Trigonal Pd2Au3CuSn6 from first principles

The starting structure is that of PdAuSn2 (P-3m1), with 1/3 of the Pd replaced by Cu in one ordered arrangement.

How was it computed?
Our DFT code relaxed the cell in r2SCAN, with our DFT code's soft PAW datasets, plane waves to 500 eV, Gaussian smearing of 0.1 eV. A copy was also relaxed with PBEsol (our DFT code) and the machine-learned potential PET-OMat-S.

Computing times, on virtual CPUs of a shared AMD EPYC server
Method | k-points | One run
r2SCAN (our DFT code) | 9×9×2 | 81 s on 1 CPU
r2SCAN (VASP) | 9×9×2 | not given
PBEsol (our DFT code) | 9×9×2 | 46 s on 1 CPU
r2SCAN+SOC (our DFT code) | 9×9×2 | 96 s on 2 CPUs
HSE06 (our DFT code) | 9×9×2 | 48 s on 8 CPUs
PET-OMat-S | n/a | under 1 s on 1 CPU
One run is the wall time to compute the 12-atom cell from scratch, at fixed geometry with those k-points, plus any analysis of its bands, orbitals and charges, which differs between methods.

The density of states is a broadened average over interpolated bands, and can be 20% or more from the value at the Fermi level itself.

What does the calculation predict?
Formation energy (eV/atom): r2SCAN gives −0.248, PBEsol gives −0.315, PET-OMat-S gives −0.284
Volume per atom (Å³): r2SCAN gives 21.09, PBEsol gives 20.71, PET-OMat-S gives 21.94
Bulk modulus (GPa): PBEsol gives 101, PET-OMat-S gives 79
Density of states within 0.4 eV of E_F (states/eV per atom): r2SCAN gives 0.35, PBEsol gives 0.38
Highest phonon at Γ (cm⁻¹): PBEsol gives 197, PET-OMat-S gives 193

It has no band gap in r2SCAN. It has none in HSE06 either.

What is known of its stability?
At 0 K, PBEsol finds no imaginary vibration at the zone centre.

Where are the atoms?
Trigonal, P-3m1 (No. 164), with a = 4.200 Å, c = 16.564 Å
Cu 1b (0, 0, 1/2)
Pd 2c (0, 0, 0.1701)
Sn 2d (2/3, 1/3, 0.0903), 2d (1/3, 2/3, 0.2473), 2d (2/3, 1/3, 0.4275)
Au 1a (0, 0, 0), 2c (0, 0, 0.3393)